Cd4SnS6 (Cc)

Cd4SnS6 was derived from Cd4SiS6 (Cc) by replacing Si by Sn.

How was it computed?
We optimised the atoms and lattice with plane-wave PBEsol in GPAW, keeping the symmetry. We then ran the hybrid HSE06 (VASP) on the result. For comparison we relaxed it with the machine-learned potential PET-OMat-S+D3(BJ).

Computing times, on virtual CPUs of a shared server
Method | k-points | One run
PBEsol (GPAW) | 4×4×2 | 3.6 min on 8 CPUs
r2SCAN+rVV10 (VASP) | 4×4×2 | not given
HSE06 (VASP) | 2×2×1 | not given
PET-OMat-S+D3(BJ) | n/a | under 1 s on 1 CPU
One run is the wall time to compute the 22-atom cell from scratch, at fixed geometry with those k-points, plus any analysis of its bands, orbitals and charges, which differs between methods.

The formation energy's elemental references include the S8 molecule.

Where are the atoms?
data_Cd4SnS6
_symmetry_space_group_name_H-M 'Cc'
_symmetry_Int_Tables_number 9
_cell_length_a 12.433
_cell_length_b 7.241
_cell_length_c 12.462
_cell_angle_alpha 90
_cell_angle_beta 109.18
_cell_angle_gamma 90
loop_
_atom_site_label
_atom_site_fract_x
_atom_site_fract_y
_atom_site_fract_z
Sn1 0.2486 0.2722 0.4375
S1 0.1697 0.5371 0.4924
S2 0.4491 0.2648 0.4974
S3 0.3664 0.7149 0.3054
S4 0.1688 0.2191 0.2396
S5 0.1988 0.0024 0.5194
S6 0.4941 0.2392 0.1846
Cd1 0.4734 0.1095 0.6899
Cd2 0.3175 0.4136 0.1903
Cd3 0.1804 0.2036 0.8464
Cd4 0.4978 0.3889 0.0009

What does the calculation predict?
Method | Band gap (eV) | Formation energy (eV/atom) | Volume per atom (Å³) | Bulk modulus (GPa)
PBEsol | 1.06 | −0.516 | 24.08 | n/a
HSE06 | 2.24 | n/a | n/a | n/a
PET-OMat-S+D3(BJ) | n/a | −0.585 | 24.39 | 37

In PBEsol the gap is direct; the valence edge is mainly S p; the conduction edge is mainly Cd s and S s. Local-orbital PBE in the program CP2K disagrees on the volume per atom, giving 26.17 Å³.

What is known of its stability?
At 0 K, PET-OMat-S+D3(BJ) finds no imaginary vibration at the zone centre.